EuCoZn4 (Pmma)

The starting structure is that of PrCoAl4 (Pmma), with Pr replaced by Eu, and Al replaced by Zn.

VASP relaxed the atoms and the lattice in PBE+U, with PBE PAW potentials (Co, Zn, Eu), a 520 eV cutoff, Gaussian smearing of 0.1 eV, U = 6 eV on Eu f and 4×7×4 k-points along the computed cell's own vectors. The spins are collinear and spin–orbit coupling is left out, so no moment has an orbital part. An atom's moment is the part within a sphere round it, so the atoms' moments needn't add up to the cell's. In a test, a search of spin orders like the one below ended with antiparallel spins for three in four known antiferromagnets, and with parallel ones for seven in eight ferromagnets.

Computing times, on virtual CPUs of a shared server
Method | k-points | Work | Runs | Total CPU time
PBE+U (VASP) | 4×7×4 | 1 cell of 12 atoms, relaxed | 8 | 51 h
A total includes any relaxation, mostly from another method's geometry, and further runs for band edges, spin states, other properties or references, whose cells and meshes can differ.

The PBE+U formation energy is against the pure elements, each relaxed by the same method, and has no fitted corrections. In a test on known compounds, such values lay typically 0.05 eV per atom from measured enthalpies, and over 0.18 in one case of ten. It doesn't show whether the crystal is stable against other compounds.

Net spin moment of the 12-atom cell: PBE+U gives 14.13 μB
Formation energy: PBE+U gives −0.131 eV/atom
Volume: PBE+U gives 18.23 Å³ per atom

In PBE+U the state given has antiparallel spins that don't cancel, and no gap or one of under 0.1 eV. Its spins started with sizes of 2.5 μB on Co and 7 μB on Eu. The crystal was first relaxed from a start with the spin of Eu opposed to those of the 3d metals, and two other patterns of signs were then tried at that geometry. The first state is the one given. The nearest other had antiparallel spins that cancel, and lay 2 meV per atom of Eu above it. So small a difference leaves the true order open. The relaxation kept the symmetry of the atoms and their starting spins. Any distortions of under 0.02 Å were then averaged out.

The crystal is orthorhombic, Pmma (No. 51), with a = 7.746 Å, b = 3.970 Å, c = 7.112 Å. These and the sites are of the conventional cell, and the computed one has 12 atoms.

Element | Site | Position | Spin moment in PBE+U (μB)
Co | 2e | 1/4, 0, 0.3042 | −0.17
Zn | 2c | 0, 0, 1/2 | 0.01
Zn | 2f | 1/4, 1/2, 0.5408 | 0.01
Zn | 4j | 0.0667, 1/2, 0.2188 | 0.01
Eu | 2e | 3/4, 0, 0.1004 | 6.73